Relaxed structures: CdPb4Se5

In CdPb4Se5, every Se atom was replaced by S or Te. Each began in the structure of CdPb4Se5, and the atoms and the lattice relaxed within its symmetry.

CdPb4Se5 (I4/mmm), relaxed in LDA (our DFT code):
{"group": "I4/mmm", "cell": {"a": 4.233, "c": 29.553}, "sites": [["Cd", "2a", 0, 0, 0], ["Pb", "4e", 0, 0, 0.1987], ["Pb", "4e", 0, 0, 0.4031], ["Se", "2b", 0, 0, 0.5], ["Se", "4e", 0, 0, 0.092], ["Se", "4e", 0, 0, 0.299]]}

CdPb4S5 (I4/mmm), unstable to distortion according to a learned potential, relaxed in LDA (our DFT code):
{"group": "I4/mmm", "cell": {"a": 4.095, "c": 28.569}, "sites": [["Cd", "2a", 0, 0, 0], ["Pb", "4e", 0, 0, 0.199], ["Pb", "4e", 0, 0, 0.4042], ["S", "2b", 0, 0, 0.5], ["S", "4e", 0, 0, 0.0901], ["S", "4e", 0, 0, 0.2978]]}

CdPb4Te5 (I4/mmm), unstable to distortion according to a learned potential, relaxed in PBEsol (VASP):
{"group": "I4/mmm", "cell": {"a": 4.516, "c": 31.614}, "sites": [["Cd", "2a", 0, 0, 0], ["Pb", "4e", 0, 0, 0.1986], ["Pb", "4e", 0, 0, 0.402], ["Te", "2b", 0, 0, 0.5], ["Te", "4e", 0, 0, 0.0943], ["Te", "4e", 0, 0, 0.2997]]}

CdPb4Te5 (I4/mmm), unstable to distortion according to a learned potential, relaxed in LDA (our DFT code):
{"group": "I4/mmm", "cell": {"a": 4.471, "c": 31.279}, "sites": [["Cd", "2a", 0, 0, 0], ["Pb", "4e", 0, 0, 0.1984], ["Pb", "4e", 0, 0, 0.4019], ["Te", "2b", 0, 0, 0.5], ["Te", "4e", 0, 0, 0.094], ["Te", "4e", 0, 0, 0.2997]]}

CdPb4S5 (I4/mmm), held on the lattice of CdPb4Se5, relaxed in HSE06 (our DFT code):
{"group": "I4/mmm", "cell": {"a": 4.333, "c": 30.234}, "sites": [["Cd", "2a", 0, 0, 0], ["Pb", "4e", 0, 0, 0.2039], ["Pb", "4e", 0, 0, 0.4112], ["S", "2b", 0, 0, 0.5], ["S", "4e", 0, 0, 0.0839], ["S", "4e", 0, 0, 0.2938]]}

CdPb4S5 (I4/mmm), held on the lattice of CdPb4Se5, relaxed in PBEsol (VASP):
{"group": "I4/mmm", "cell": {"a": 4.279, "c": 29.877}, "sites": [["Cd", "2a", 0, 0, 0], ["Pb", "4e", 0, 0, 0.2026], ["Pb", "4e", 0, 0, 0.4088], ["S", "2b", 0, 0, 0.5], ["S", "4e", 0, 0, 0.0861], ["S", "4e", 0, 0, 0.2957]]}

CdPb4S5 (I4/mmm), held on the lattice of CdPb4Se5, relaxed in r2SCAN (our DFT code):
{"group": "I4/mmm", "cell": {"a": 4.334, "c": 30.244}, "sites": [["Cd", "2a", 0, 0, 0], ["Pb", "4e", 0, 0, 0.2033], ["Pb", "4e", 0, 0, 0.4105], ["S", "2b", 0, 0, 0.5], ["S", "4e", 0, 0, 0.0844], ["S", "4e", 0, 0, 0.2941]]}

CdPb4S5 (I4/mmm), held on the lattice of CdPb4Se5, relaxed in LDA (our DFT code):
{"group": "I4/mmm", "cell": {"a": 4.233, "c": 29.553}, "sites": [["Cd", "2a", 0, 0, 0], ["Pb", "4e", 0, 0, 0.202], ["Pb", "4e", 0, 0, 0.4082], ["S", "2b", 0, 0, 0.5], ["S", "4e", 0, 0, 0.0863], ["S", "4e", 0, 0, 0.296]]}
